Relaxed structures: NiPt3Si4

In NiPt3Si4, a fraction x of the Ni atoms was replaced by Co. Every composition used one cell of 16 atoms with 2 of these sites, and the atoms and the lattice relaxed.

NiPt3Si4 (Pm), relaxed in AM05 (SIESTA):
{"group": "Pm", "cell": {"a": 5.446, "b": 3.527, "c": 5.877, "beta": 90.23}, "sites": [["Ni", "1a", 0.9952, 0, 0.1936], ["Pt", "1a", 0.4942, 0, 0.3053], ["Pt", "1b", 0.0035, 0.5, 0.82], ["Pt", "1b", 0.5007, 0.5, 0.6906], ["Si", "1a", 0.3171, 0, 0.9239], ["Si", "1a", 0.8361, 0, 0.5697], ["Si", "1b", 0.1649, 0.5, 0.4041], ["Si", "1b", 0.6883, 0.5, 0.093]]}

CoNiPt6Si8 (Cm), relaxed in r2SCAN (VASP):
{"group": "Cm", "cell": {"a": 10.908, "b": 7.045, "c": 8.028, "beta": 132.47}, "sites": [["Co", "2a", 0.2744, 0, 0.7996], ["Ni", "2a", 0.2771, 0.5, 0.8028], ["Pt", "2a", 0.4736, 0.5, 0.6997], ["Pt", "2a", 0.4744, 0, 0.6988], ["Pt", "4b", 0.2761, 0.2516, 0.3066], ["Pt", "4b", 0.4664, 0.2509, 0.1837], ["Si", "2a", 0.0072, 0.5, 0.4314], ["Si", "2a", 0.0107, 0, 0.4351], ["Si", "2a", 0.0647, 0.5, 0.0704], ["Si", "2a", 0.0707, 0, 0.0767], ["Si", "4b", 0.1759, 0.2479, 0.9084], ["Si", "4b", 0.2552, 0.2475, 0.594]]}

CoNiPt6Si8 (Cm), relaxed in PBEsol (VASP):
{"group": "Cm", "cell": {"a": 10.855, "b": 7.038, "c": 7.984, "beta": 132.51}, "sites": [["Co", "2a", 0.2741, 0, 0.8019], ["Ni", "2a", 0.2766, 0.5, 0.8052], ["Pt", "2a", 0.4699, 0.5, 0.6971], ["Pt", "2a", 0.4723, 0, 0.6963], ["Pt", "4b", 0.2782, 0.2519, 0.3081], ["Pt", "4b", 0.4673, 0.2512, 0.183], ["Si", "2a", 0.0059, 0.5, 0.4288], ["Si", "2a", 0.0095, 0, 0.4337], ["Si", "2a", 0.0659, 0.5, 0.0713], ["Si", "2a", 0.072, 0, 0.0781], ["Si", "4b", 0.1749, 0.2473, 0.9058], ["Si", "4b", 0.2565, 0.2471, 0.5969]]}

CoNiPt6Si8 (Cm), relaxed in AM05 (SIESTA):
{"group": "Cm", "cell": {"a": 10.871, "b": 6.999, "c": 7.996, "beta": 132.48}, "sites": [["Co", "2a", 0.274, 0, 0.8032], ["Ni", "2a", 0.2766, 0.5, 0.8072], ["Pt", "2a", 0.4681, 0.5, 0.6953], ["Pt", "2a", 0.4705, 0, 0.6945], ["Pt", "4b", 0.2793, 0.2521, 0.3087], ["Pt", "4b", 0.4675, 0.2515, 0.1818], ["Si", "2a", 0.0079, 0.5, 0.4304], ["Si", "2a", 0.0111, 0, 0.435], ["Si", "2a", 0.0664, 0.5, 0.0703], ["Si", "2a", 0.0728, 0, 0.0772], ["Si", "4b", 0.1746, 0.2474, 0.9062], ["Si", "4b", 0.255, 0.2476, 0.5967]]}

CoPt3Si4 (Pm), relaxed in r2SCAN (VASP):
{"group": "Pm", "cell": {"a": 5.415, "b": 3.519, "c": 5.929, "beta": 90.45}, "sites": [["Co", "1a", 0.9993, 0, 0.2003], ["Pt", "1a", 0.4979, 0, 0.3001], ["Pt", "1b", 0.4953, 0.5, 0.6939], ["Pt", "1b", 0.9993, 0.5, 0.8149], ["Si", "1a", 0.3103, 0, 0.9274], ["Si", "1a", 0.8364, 0, 0.5653], ["Si", "1b", 0.1634, 0.5, 0.4039], ["Si", "1b", 0.6982, 0.5, 0.0942]]}

CoPt3Si4 (Pm), relaxed in AM05 (SIESTA):
{"group": "Pm", "cell": {"a": 5.403, "b": 3.493, "c": 5.909, "beta": 90.45}, "sites": [["Co", "1a", 0.9953, 0, 0.1967], ["Pt", "1a", 0.4932, 0, 0.3047], ["Pt", "1b", 0.0026, 0.5, 0.8162], ["Pt", "1b", 0.4991, 0.5, 0.692], ["Si", "1a", 0.3139, 0, 0.9276], ["Si", "1a", 0.8376, 0, 0.5655], ["Si", "1b", 0.1607, 0.5, 0.4015], ["Si", "1b", 0.6976, 0.5, 0.0959]]}
